Relaxed structures: AuSnSb

One point defect at a time was put into AuSnSb: Sn-on-Au antisite; Au interstitial; Cu interstitial. The perfect cell has 24 atoms. Its lattice was held, and the atoms relaxed.

A neutral Sn-on-Au antisite in AuSnSb (F-43m), 24-atom cell, relaxed in r2SCAN:
{"group": "F-43m", "cell": {"a": 13.582}, "sites": [["Au", "4b", 0, 0, 0.5], ["Au", "24g", 0.0014, 0.25, 0.75], ["Sb", "16e", 0.125, 0.125, 0.375], ["Sb", "16e", 0.1297, 0.1297, 0.8703], ["Sn", "4a", 0, 0, 0], ["Sn", "16e", 0.1242, 0.1242, 0.6242], ["Sn", "16e", 0.1313, 0.1313, 0.1313]]}

A neutral Sn-on-Au antisite in AuSnSb (F-43m), 24-atom cell, relaxed in PBEsol:
{"group": "F-43m", "cell": {"a": 13.463}, "sites": [["Au", "4b", 0, 0, 0.5], ["Au", "24g", 0.001, 0.25, 0.75], ["Sb", "16e", 0.1247, 0.1247, 0.3753], ["Sb", "16e", 0.1296, 0.1296, 0.8704], ["Sn", "4a", 0, 0, 0], ["Sn", "16e", 0.1241, 0.1241, 0.6241], ["Sn", "16e", 0.1308, 0.1308, 0.1308]]}

A neutral Sn-on-Au antisite in AuSnSb (F-43m), 24-atom cell, relaxed in r2SCAN+D3(BJ):
{"group": "F-43m", "cell": {"a": 13.5}, "sites": [["Au", "4b", 0, 0, 0.5], ["Au", "24g", 0.0012, 0.25, 0.75], ["Sb", "16e", 0.125, 0.125, 0.375], ["Sb", "16e", 0.1296, 0.1296, 0.8704], ["Sn", "4a", 0, 0, 0], ["Sn", "16e", 0.1242, 0.1242, 0.6242], ["Sn", "16e", 0.1309, 0.1309, 0.1309]]}

A neutral Au interstitial in AuSnSb (F-43m), 24-atom cell, relaxed in r2SCAN:
{"group": "F-43m", "cell": {"a": 13.582}, "sites": [["Au", "4a", 0, 0, 0], ["Au", "4b", 0, 0, 0.5], ["Au", "4d", 0.25, 0.25, 0.75], ["Au", "24g", 0.0068, 0.25, 0.25], ["Sb", "16e", 0.1244, 0.1244, 0.3756], ["Sb", "16e", 0.125, 0.125, 0.875], ["Sn", "16e", 0.1235, 0.1235, 0.1235], ["Sn", "16e", 0.1245, 0.3755, 0.8755]]}

A neutral Au interstitial in AuSnSb (F-43m), 24-atom cell, relaxed in PBEsol:
{"group": "F-43m", "cell": {"a": 13.463}, "sites": [["Au", "4a", 0, 0, 0], ["Au", "4c", 0.25, 0.25, 0.25], ["Au", "4d", 0.25, 0.25, 0.75], ["Au", "24f", 0, 0, 0.2546], ["Sb", "16e", 0.1253, 0.1253, 0.6253], ["Sb", "16e", 0.1254, 0.1254, 0.1254], ["Sn", "16e", 0.126, 0.126, 0.874], ["Sn", "16e", 0.1261, 0.1261, 0.3739]]}

A neutral Au interstitial in AuSnSb (F-43m), 24-atom cell, relaxed in r2SCAN+D3(BJ):
{"group": "F-43m", "cell": {"a": 13.5}, "sites": [["Au", "4a", 0, 0, 0], ["Au", "4b", 0, 0, 0.5], ["Au", "4d", 0.25, 0.25, 0.75], ["Au", "24g", 0.0061, 0.25, 0.25], ["Sb", "16e", 0.1245, 0.1245, 0.3755], ["Sb", "16e", 0.1247, 0.1247, 0.8753], ["Sn", "16e", 0.1236, 0.1236, 0.1236], ["Sn", "16e", 0.1243, 0.1243, 0.6243]]}

A neutral Cu interstitial in AuSnSb (F-43m), 24-atom cell, relaxed in r2SCAN:
{"group": "F-43m", "cell": {"a": 13.582}, "sites": [["Au", "4a", 0, 0, 0], ["Au", "4b", 0, 0, 0.5], ["Au", "24g", 0.0088, 0.25, 0.25], ["Cu", "4d", 0.25, 0.25, 0.75], ["Sb", "16e", 0.1244, 0.1244, 0.3756], ["Sb", "16e", 0.1297, 0.1297, 0.8703], ["Sn", "16e", 0.1221, 0.1221, 0.1221], ["Sn", "16e", 0.1259, 0.1259, 0.6259]]}

A neutral Cu interstitial in AuSnSb (F-43m), 24-atom cell, relaxed in PBEsol:
{"group": "F-43m", "cell": {"a": 13.463}, "sites": [["Au", "4a", 0, 0, 0], ["Au", "4b", 0, 0, 0.5], ["Au", "24g", 0.0051, 0.25, 0.25], ["Cu", "4d", 0.25, 0.25, 0.75], ["Sb", "16e", 0.1246, 0.1246, 0.3754], ["Sb", "16e", 0.1279, 0.1279, 0.8721], ["Sn", "16e", 0.1229, 0.1229, 0.1229], ["Sn", "16e", 0.1252, 0.1252, 0.6252]]}

A neutral Cu interstitial in AuSnSb (F-43m), 24-atom cell, relaxed in r2SCAN+D3(BJ):
{"group": "F-43m", "cell": {"a": 13.5}, "sites": [["Au", "4a", 0, 0, 0], ["Au", "4b", 0, 0, 0.5], ["Au", "24g", 0.0077, 0.25, 0.25], ["Cu", "4d", 0.25, 0.25, 0.75], ["Sb", "16e", 0.1244, 0.1244, 0.3756], ["Sb", "16e", 0.129, 0.129, 0.871], ["Sn", "16e", 0.1224, 0.1224, 0.1224], ["Sn", "16e", 0.1257, 0.1257, 0.6257]]}
